Crystal record: PtNi6 (R-3m)

The starting structure is that of Ni (Fm-3m), with 1/7 of the Ni replaced by Pt in one ordered arrangement.

How was it computed?
The geometry is from PBE (VASP, 450 eV cutoff) under symmetry constraints.

Computing times, on virtual CPUs of a shared server
Method | k-points | One run
PBE (VASP) | 17×17×17 | 5.6 min on 16 CPUs
One run is the wall time to compute the 7-atom cell from scratch, at fixed geometry with those k-points, plus any analysis of its bands, orbitals and charges, which differs between methods.

The density of states is a broadened average over interpolated bands, and can be 20% or more from the value at the Fermi level itself. The spins were started parallel.

Where are the atoms?
data_PtNi6
_symmetry_space_group_name_H-M 'R-3m'
_symmetry_Int_Tables_number 166
_cell_length_a 2.584
_cell_length_b 2.584
_cell_length_c 42.99
_cell_angle_alpha 90
_cell_angle_beta 90
_cell_angle_gamma 120
loop_
_atom_site_label
_atom_site_fract_x
_atom_site_fract_y
_atom_site_fract_z
Ni1 0 0 0.2817
Ni2 0 0 0.4307
Ni3 0 0 0.1436
Pt1 0 0 0

What does the calculation predict?
Formation energy (eV/atom): PBE gives 0.033
Spin moment per atom (μB): PBE gives 0.59
Volume per atom (Å³): PBE gives 11.84
Density of states within 0.4 eV of E_F (states/eV per atom): PBE gives 1.53

It has no band gap in PBE, and the states at the Fermi level are mainly Ni d.

What is known of its stability?
In PBE it is unstable against its elements.